Gd2RuSn2 (C2/m)

The starting structure is that of Ho2RuGe2 (C2/m), with Ho replaced by Gd, and Ge replaced by Sn.

VASP relaxed the atoms and the lattice in PBE+U, with PBE PAW potentials (Ru_pv, Sn_d, Gd), a 520 eV cutoff, Gaussian smearing of 0.1 eV, U = 6 eV on Gd f and 6×6×3 k-points along the computed cell's own vectors. The spins are collinear and spin–orbit coupling is left out, so no moment has an orbital part. An atom's moment is the part within a sphere round it, so the atoms' moments needn't add up to the cell's. In a test, a search of spin orders like the one below ended with antiparallel spins for three in four known antiferromagnets, and with parallel ones for seven in eight ferromagnets.

Computing times, on virtual CPUs of a shared Intel Xeon server
Method | k-points | Work | Runs | Total CPU time
PBE+U (VASP) | 6×6×3 | 1 cell of 10 atoms, relaxed | 8 | 80 h
A total includes any relaxation, mostly from another method's geometry, and further runs for band edges, spin states, other properties or references, whose cells and meshes can differ.

The PBE+U formation energy is against the pure elements, each relaxed by the same method, and has no fitted corrections. In a test on known compounds, such values lay typically 0.05 eV per atom from measured enthalpies, and over 0.18 in one case of ten. It doesn't show whether the crystal is stable against other compounds.

Net spin moment of the 10-atom cell: PBE+U gives 29.30 μB
Formation energy: PBE+U gives −0.558 eV/atom
Volume: PBE+U gives 25.16 Å³ per atom

In PBE+U the state given has parallel spins, and no gap or one of under 0.1 eV. Its spins started with sizes of 7 μB on Gd. The crystal was first relaxed from a start with parallel spins, and one other pattern of signs was then tried at that geometry. The first state is the one given. The other had antiparallel spins that cancel, and lay 18 meV per atom of Gd above it. An order that wasn't tried may lie lower. The relaxation kept the symmetry of the atoms and their starting spins. Any distortions of under 0.02 Å were then averaged out.

The crystal is monoclinic (C2/m). Its 10-atom cell in fractional coordinates:
a, b, c = 6.114, 6.114, 11.014 Å; α, β, γ = 116.08°, 116.08°, 43.94°
Ru 0.2795 0.2795 0.6314
Ru 0.7205 0.7205 0.3686
Sn 0.3491 0.3491 0.4289
Sn 0.6509 0.6509 0.5711
Sn 0.4821 0.4821 0.1268
Sn 0.5179 0.5179 0.8732
Gd 0.0094 0.0094 0.335
Gd 0.9906 0.9906 0.665
Gd 0.182 0.182 0.1096
Gd 0.818 0.818 0.8904

Spin moments in μB, in the same order of atoms:
PBE+U: −0.12 −0.12 0.00 0.00 −0.04 −0.04 6.94 6.94 7.00 7.00